In4GeP2Te (I-42m)

In4GeP2Te was modelled from In4GeSb2Te (I-42m) by replacing Sb by P.

Structure relaxed by r2SCAN in the program VASP. Relaxed separately: the hybrid HSE06 (VASP) and PBEsol (VASP).

Computing times, on virtual CPUs of a shared Intel Xeon server
Method | k-points | One run
r2SCAN (VASP) | 5×5×5 | 3.4 min on 2 CPUs
PBEsol (VASP) | 5×5×5 | 2.1 min on 1 CPU
LAK (VASP) | 5×5×5 | 7.7 min on 1 CPU
B1WC (VASP) | 3×3×3 | 4.2 min on 6 CPUs
HSE06 (VASP) | 3×3×3 | 5.5 min on 16 CPUs
One run is the wall time to compute the 8-atom cell from scratch, at fixed geometry with those k-points, plus any analysis of its bands, orbitals and charges, which differs between methods. Semilocal runs correct the energies, forces and stresses of HSE06 (VASP) for a coarse k-mesh, and a single run's time leaves them out.

Spin-orbit coupling is left out of the properties listed below, though the crystal holds Te. The formation energy's elemental references include orthorhombic P. The HSE06 k-mesh is coarse, which can put its gap about 0.1 eV off.

data_In4GeP2Te
_symmetry_space_group_name_H-M 'I-42m'
_symmetry_Int_Tables_number 121
_cell_length_a 6.13
_cell_length_b 6.13
_cell_length_c 12.348
_cell_angle_alpha 90
_cell_angle_beta 90
_cell_angle_gamma 90
loop_
_atom_site_label
_atom_site_fract_x
_atom_site_fract_y
_atom_site_fract_z
Ge1 0 0 0
In1 0.2715 0.2715 0.3654
P1 0 0.5 0.25
Te1 0 0 0.5

In has 1 Ge at 2.59, 2 P at 2.60 and 1 Te at 2.88 Å.

Band gap (eV): r2SCAN gives 0.30, HSE06 gives 0.58, PBEsol gives 0.00
Formation energy (eV/atom): r2SCAN gives −0.276, HSE06 gives −0.239, PBEsol gives −0.123
Volume per atom (Å³): r2SCAN gives 29.00, HSE06 gives 28.97, PBEsol gives 28.61
Bulk modulus (GPa): r2SCAN gives 54, PBEsol gives 53
Harmonic-mean electron mass (m_e): r2SCAN gives 0.031, HSE06 gives 0.047
Harmonic-mean hole mass (m_e): r2SCAN gives 0.07, HSE06 gives 0.11

In r2SCAN the gap is direct; the valence edge is mainly Ge p, Te p and P p; the conduction edge is mainly In s and P s.

At 0 K, PBEsol finds no imaginary vibration at the zone centre.